Relaxed structures: Mg6GeO8

Hydrostatic pressure was applied to Mg6GeO8. The atoms and the lattice relaxed at each pressure.

Mg6GeO8 (Fm-3m), relaxed in TPSS (VASP):
{"group": "Fm-3m", "cell": {"a": 8.447}, "sites": [["Ge", "4a", 0, 0, 0], ["Mg", "24d", 0, 0.25, 0.25], ["O", "8c", 0.25, 0.25, 0.25], ["O", "24e", 0, 0, 0.2293]]}

Mg6GeO8 (Fm-3m), at 3 GPa, relaxed in r2SCAN (VASP):
{"group": "Fm-3m", "cell": {"a": 8.319}, "sites": [["Ge", "4a", 0, 0, 0], ["Mg", "24d", 0, 0.25, 0.25], ["O", "8c", 0.25, 0.25, 0.25], ["O", "24e", 0, 0, 0.2289]]}

Mg6GeO8 (Fm-3m), at 3 GPa, relaxed in PBEsol (VASP):
{"group": "Fm-3m", "cell": {"a": 8.345}, "sites": [["Ge", "4a", 0, 0, 0], ["Mg", "24d", 0, 0.25, 0.25], ["O", "8c", 0.25, 0.25, 0.25], ["O", "24e", 0, 0, 0.2291]]}

Mg6GeO8 (Fm-3m), at 3 GPa, relaxed in TPSS (VASP):
{"group": "Fm-3m", "cell": {"a": 8.391}, "sites": [["Ge", "4a", 0, 0, 0], ["Mg", "24d", 0, 0.25, 0.25], ["O", "8c", 0.25, 0.25, 0.25], ["O", "24e", 0, 0, 0.2302]]}

Mg6GeO8 (Fm-3m), at 6 GPa, relaxed in r2SCAN (VASP):
{"group": "Fm-3m", "cell": {"a": 8.271}, "sites": [["Ge", "4a", 0, 0, 0], ["Mg", "24d", 0, 0.25, 0.25], ["O", "8c", 0.25, 0.25, 0.25], ["O", "24e", 0, 0, 0.2297]]}

Mg6GeO8 (Fm-3m), at 6 GPa, relaxed in PBEsol (VASP):
{"group": "Fm-3m", "cell": {"a": 8.294}, "sites": [["Ge", "4a", 0, 0, 0], ["Mg", "24d", 0, 0.25, 0.25], ["O", "8c", 0.25, 0.25, 0.25], ["O", "24e", 0, 0, 0.23]]}

Mg6GeO8 (Fm-3m), at 6 GPa, relaxed in TPSS (VASP):
{"group": "Fm-3m", "cell": {"a": 8.338}, "sites": [["Ge", "4a", 0, 0, 0], ["Mg", "24d", 0, 0.25, 0.25], ["O", "8c", 0.25, 0.25, 0.25], ["O", "24e", 0, 0, 0.2311]]}

Mg6GeO8 (Fm-3m), at 12 GPa, relaxed in r2SCAN (VASP):
{"group": "Fm-3m", "cell": {"a": 8.185}, "sites": [["Ge", "4a", 0, 0, 0], ["Mg", "24d", 0, 0.25, 0.25], ["O", "8c", 0.25, 0.25, 0.25], ["O", "24e", 0, 0, 0.2311]]}

Mg6GeO8 (Fm-3m), at 12 GPa, relaxed in PBEsol (VASP):
{"group": "Fm-3m", "cell": {"a": 8.203}, "sites": [["Ge", "4a", 0, 0, 0], ["Mg", "24d", 0, 0.25, 0.25], ["O", "8c", 0.25, 0.25, 0.25], ["O", "24e", 0, 0, 0.2315]]}

Mg6GeO8 (Fm-3m), at 12 GPa, relaxed in TPSS (VASP):
{"group": "Fm-3m", "cell": {"a": 8.245}, "sites": [["Ge", "4a", 0, 0, 0], ["Mg", "24d", 0, 0.25, 0.25], ["O", "8c", 0.25, 0.25, 0.25], ["O", "24e", 0, 0, 0.2327]]}
